Relaxed structures: C22H15Cl2O6P

In C22H15Cl2O6P, every Cl atom was replaced by F, Br or I. Each began in the structure of C22H15Cl2O6P, and the atoms and the lattice relaxed within its symmetry.

C22H15Cl2O6P (P1), relaxed in rVV10 (our DFT code):
46
Lattice="7.8503 0.0323 -0.0738 -2.8764 7.7015 0.037 -3.1033 -2.7258 8.4978" pbc="T T T"
C 5.814 4.601 0.179
P 3.524 1.081 0.367
C 4.346 2.72 0.67
C 0.711 1.266 0.948
H 2.181 6.093 0.942
C 2.005 0.947 1.357
C -2.484 5.233 1.389
H 6.492 1.316 1.476
H -2.077 6.207 1.64
C -0.34 1.056 1.847
C 3.894 3.41 1.809
O 4.438 0.447 1.862
C 4.401 4.673 2.132
H 3.13 2.98 2.454
C 2.246 0.456 2.653
C 3.685 0.226 2.931
H 4.049 5.185 3.029
C -0.111 0.53 3.124
Cl 0.387 4.385 3.1
C 1.191 0.235 3.543
H -0.953 0.321 3.783
O 4.193 -0.109 4.011
H 1.38 -0.181 4.531
H 1.917 5.401 4.608
C 1.153 4.631 4.715
H -2.837 3.538 4.816
O -0.959 -1.58 5.291
Cl 1.947 3.144 5.324
H 0.371 4.919 5.418
H 3.694 0.255 5.468
H -1.577 1.508 5.604
C -2.417 3.49 5.819
C -0.413 -1.878 6.343
O 3.429 0.727 6.329
C -1.712 2.366 6.262
C -2.583 4.562 6.698
O 2.545 -1.279 6.913
C 2.738 -0.081 7.136
O -0.388 -1.022 7.405
C -1.189 2.327 7.561
H -0.649 1.441 7.888
C -2.047 4.528 7.993
H -4.389 2.295 8.106
C 2.212 0.603 8.345
H -2.58 -1.065 8.449
C -1.346 3.407 8.44

C22H15F2O6P (P1), relaxed in r2SCAN+D3(BJ) (VASP):
46
Lattice="7.6572 0.3175 0.2609 -2.535 7.4821 -0.1601 -2.7757 -2.8846 8.3496" pbc="T T T"
C 5.891 4.728 0.225
P 3.543 1.293 0.522
H 0.551 2.051 0.532
H 2.629 6.109 0.529
C 4.398 2.895 0.767
C -2.16 5.09 1.106
H -1.73 6.056 1.334
C 0.825 1.489 1.416
C 2.14 1.099 1.633
O 4.582 0.604 1.832
C 4.004 3.595 1.912
H -1.165 1.424 2.207
C 4.545 4.845 2.208
C -0.134 1.138 2.363
H 3.258 3.179 2.579
C 2.489 0.418 2.803
C 3.941 0.211 2.924
H 4.209 5.379 3.092
F 0.842 4.369 3.397
C 0.204 0.376 3.482
C 1.527 0.025 3.725
O 4.544 -0.222 3.905
H -0.571 0.033 4.154
H 1.806 -0.555 4.598
F 2.163 3.066 4.622
C 1.39 4.218 4.654
H -2.986 3.451 4.785
H 2.042 5.064 4.858
H -1.601 1.426 5.266
H 4.05 0.13 5.421
H 0.585 4.073 5.371
O -1.251 -1.448 5.659
C -2.354 3.395 5.663
C -1.577 2.275 5.934
O 3.787 0.623 6.254
C -0.494 -1.757 6.562
C -2.31 4.453 6.559
O 2.642 -1.245 6.761
C 3.003 -0.101 7.03
C -0.788 2.223 7.082
H -0.198 1.337 7.277
O -0.198 -0.915 7.575
H -3.807 1.95 7.643
C -1.531 4.402 7.716
C -0.762 3.28 7.991
C 2.572 0.593 8.262

C22H15Br2O6P (P1), relaxed in r2SCAN+D3(BJ) (VASP):
46
Lattice="7.8437 -0.0854 -0.1159 -2.9912 7.8555 0.0402 -3.1043 -2.7329 8.4679" pbc="T T T"
C 1.697 6.262 0.008
C 5.686 4.577 0.153
P 3.521 1.02 0.363
C 4.301 2.653 0.667
C 0.7 1.151 0.808
H 2.092 6.24 1.013
H 6.465 1.063 1.201
C 1.977 0.876 1.277
C -2.646 5.328 1.378
H -2.288 6.319 1.609
C -0.377 0.956 1.669
C 3.821 3.34 1.786
O 4.362 0.429 1.869
C 4.262 4.625 2.082
H 3.078 2.892 2.435
C 2.166 0.429 2.591
C 3.589 0.213 2.915
C -0.192 0.497 2.972
Br 0.173 4.487 3.001
H 3.889 5.133 2.965
C 1.089 0.234 3.447
H -1.053 0.317 3.606
O 4.071 -0.111 4.003
H 1.244 -0.138 4.453
H 1.838 5.524 4.545
C 1.067 4.779 4.7
H -2.779 3.605 4.824
O -0.816 -1.666 5.246
H 3.59 0.241 5.435
Br 1.916 3.185 5.378
H 0.315 5.094 5.414
H -1.531 1.606 5.67
C -2.395 3.569 5.836
C -0.307 -1.965 6.31
O 3.316 0.697 6.293
C -1.698 2.463 6.312
C -2.598 4.642 6.694
O 2.593 -1.333 6.946
C 2.699 -0.123 7.127
O -0.323 -1.12 7.368
C -1.213 2.447 7.619
H -0.668 1.58 7.972
C -2.108 4.631 8.001
H -4.522 2.393 8.097
H -2.562 -1.233 8.264
C 2.141 0.554 8.313

C22H15I2O6P (P1), relaxed in r2SCAN+D3(BJ) (VASP):
46
Lattice="7.9466 -0.1361 -0.059 -3.0844 8.0781 -0.0702 -3.0591 -2.883 8.5339" pbc="T T T"
C 1.675 6.475 -0.052
C 5.663 4.608 0.18
P 3.575 1.007 0.387
C 4.319 2.657 0.691
C 0.74 1.075 0.786
H 2.053 6.457 0.96
H 6.6 0.913 1.209
C 2.017 0.83 1.276
C 5.122 5.284 1.26
H -2.504 6.427 1.539
C -0.346 0.873 1.636
C 3.794 3.348 1.787
O 4.405 0.441 1.909
C 4.186 4.652 2.068
H 3.054 2.885 2.429
C 2.197 0.395 2.595
C 3.619 0.206 2.943
C -0.168 0.434 2.947
I 0.049 4.628 2.892
H 3.783 5.161 2.936
C 1.111 0.192 3.439
H -1.033 0.257 3.578
O 4.088 -0.113 4.038
H 1.257 -0.17 4.449
H 1.967 5.669 4.445
C 1.16 4.984 4.68
H -2.683 3.659 4.805
O -3.689 6.256 5.225
H 0.472 5.405 5.405
H 3.623 0.159 5.513
I 2.013 3.232 5.517
H -1.494 1.644 5.693
C -2.321 3.624 5.825
C -1.658 2.509 6.326
C -0.137 -2.126 6.377
O 3.345 0.594 6.378
C -2.524 4.707 6.67
O 2.763 -1.466 7.084
C 2.794 -0.25 7.239
O -0.202 -1.291 7.442
C -1.196 2.496 7.642
H -0.67 1.624 8.016
C -2.063 4.699 7.988
H -4.59 2.334 8.153
H -2.47 -1.472 8.302
C 2.206 0.42 8.414
